Orthorhombic NbTaSi4 from first principles

This crystal was derived from TiTaSi4 (F222; itself made from TiSi2 by substitution) by replacing Ti by Nb.

How was it computed?
The geometry is from PBE (420 eV cutoff) under symmetry constraints. Values from the machine-learned potential PET-OMAD-S and r2SCAN follow a separate relaxation.

Computing times, on virtual CPUs of a shared Intel Xeon (Granite Rapids) server
Method | k-points | One run
PBE | 11×11×11 | 2.2 min on 1 CPU
r2SCAN | 11×11×11 | 2.7 min on 1 CPU
PET-OMAD-S | n/a | under 1 s on 1 CPU
One run is the wall time to compute the 6-atom cell from scratch, at fixed geometry with those k-points, plus any analysis of its bands, orbitals and charges, which differs between methods.

The density of states is a broadened average over interpolated bands, and can be 20% or more from the value at the Fermi level itself.

What does the calculation predict?
Property | PBE | PET-OMAD-S | r2SCAN
Formation energy (eV/atom) | −0.490 | −0.615 | −0.470
Volume per atom (Å³) | 14.80 | 14.37 | 14.61
Bulk modulus (GPa) | n/a | 169 | n/a
Density of states within 0.4 eV of E_F (states/eV per atom) | 0.32 | n/a | 0.27

It has no band gap in PBE, and the states at the Fermi level are mainly Nb d and Ta d.

What is known of its stability?
At 0 K, PET-OMAD-S finds no imaginary vibration in a supercell of 48 atoms.

Where are the atoms?
The crystal is orthorhombic (F222). Its primitive cell in POSCAR format:
NbTaSi4
1.0
0 4.257 4.3387
2.4032 0 4.3387
2.4032 4.257 0
Si Nb Ta
4 1 1
Direct
0.8481 0.1519 0.8481
0.1519 0.8481 0.1519
0.0985 0.4015 0.0985
0.4015 0.0985 0.4015
0.75 0.75 0.75
0.5 0.5 0.5